Relaxed structures: RhF3

In RhF3, a fraction x of the Rh atoms was replaced by Al. Every composition used one cell of 8 atoms with 2 of these sites, and the atoms and the lattice relaxed.

RhF3 (R-3c), relaxed in r2SCAN (VASP):
{"group": "R-3c", "cell": {"a": 4.879, "c": 13.63}, "sites": [["F", "18e", 0, 0.3328, 0.75], ["Rh", "6b", 0, 0, 0]]}

RhF3 (R-3c), relaxed in LDA (GPAW):
{"group": "R-3c", "cell": {"a": 4.764, "c": 13.451}, "sites": [["F", "18e", 0, 0.3252, 0.25], ["Rh", "6b", 0, 0, 0]]}

RhF3 (R-3c), relaxed in AM05 (SIESTA):
{"group": "R-3c", "cell": {"a": 4.869, "c": 13.58}, "sites": [["F", "18e", 0, 0.3318, 0.75], ["Rh", "6b", 0, 0, 0]]}

AlRhF6 (R-3), relaxed in PBEsol (VASP):
{"group": "R-3", "cell": {"a": 4.871, "c": 13.058}, "sites": [["Al", "3b", 0, 0, 0.5], ["F", "18f", 0.0162, 0.6424, 0.2462], ["Rh", "3a", 0, 0, 0]]}

AlRhF6 (R-3), relaxed in LDA (GPAW):
{"group": "R-3", "cell": {"a": 4.737, "c": 12.961}, "sites": [["Al", "3b", 0, 0, 0.5], ["F", "18f", 0.0096, 0.3167, 0.5796], ["Rh", "3a", 0, 0, 0]]}

AlRhF6 (R-3), relaxed in AM05 (SIESTA):
{"group": "R-3", "cell": {"a": 4.858, "c": 13.102}, "sites": [["Al", "3b", 0, 0, 0.5], ["F", "18f", 0.0157, 0.6471, 0.2463], ["Rh", "3a", 0, 0, 0]]}

AlF3 (R-3c), relaxed in LDA (GPAW):
{"group": "R-3c", "cell": {"a": 4.782, "c": 12.448}, "sites": [["Al", "6b", 0, 0, 0], ["F", "18e", 0, 0.3961, 0.25]]}
